Crystal record: Ba2InAl (R3m)

Ba2InAl was modelled from Ba2GaAl (R3m) by replacing Ga by In.

The geometry is from r2SCAN (VASP, 520 eV cutoff) under symmetry constraints. Values from PBEsol (VASP) and the machine-learned potential PET-OMat-S follow a separate relaxation.

Computing times, on virtual CPUs of a shared Intel Xeon server
Method | k-points | One run
r2SCAN (VASP) | 9×9×9 | not given
r2SCAN (GPAW) | 9×9×9 | 16 min on 4 CPUs
PBEsol (VASP) | 9×9×9 | not given
HSE06 (VASP) | 8×8×8 | not given
PET-OMat-S | n/a | under 1 s on 1 CPU
One run is the wall time to compute the 4-atom cell from scratch, at fixed geometry with those k-points, plus any analysis of its bands, orbitals and charges, which differs between methods. HSE06 (VASP) takes its exact exchange from every second k-point along each axis.

data_Ba2InAl
_symmetry_space_group_name_H-M 'R3m'
_symmetry_Int_Tables_number 160
_cell_length_a 4.721
_cell_length_b 4.721
_cell_length_c 27.964
_cell_angle_alpha 90
_cell_angle_beta 90
_cell_angle_gamma 120
loop_
_atom_site_label
_atom_site_fract_x
_atom_site_fract_y
_atom_site_fract_z
Al1 0 0 0.7554
In1 0 0 0.4212
Ba1 0 0 0.0006
Ba2 0 0 0.1759

At 0 K, PET-OMat-S finds no imaginary vibration in a supercell of 16 atoms.

Property | r2SCAN | PBEsol | PET-OMat-S
Formation energy (eV/atom) | −0.367 | −0.262 | −0.249
Volume per atom (Å³) | 44.99 | 42.57 | 45.63
Bulk modulus (GPa) | n/a | n/a | 8

It has no band gap in r2SCAN. It has none in HSE06 either. The hybrid MN12-SX in the program VASP has no result, as it failed a test of convergence.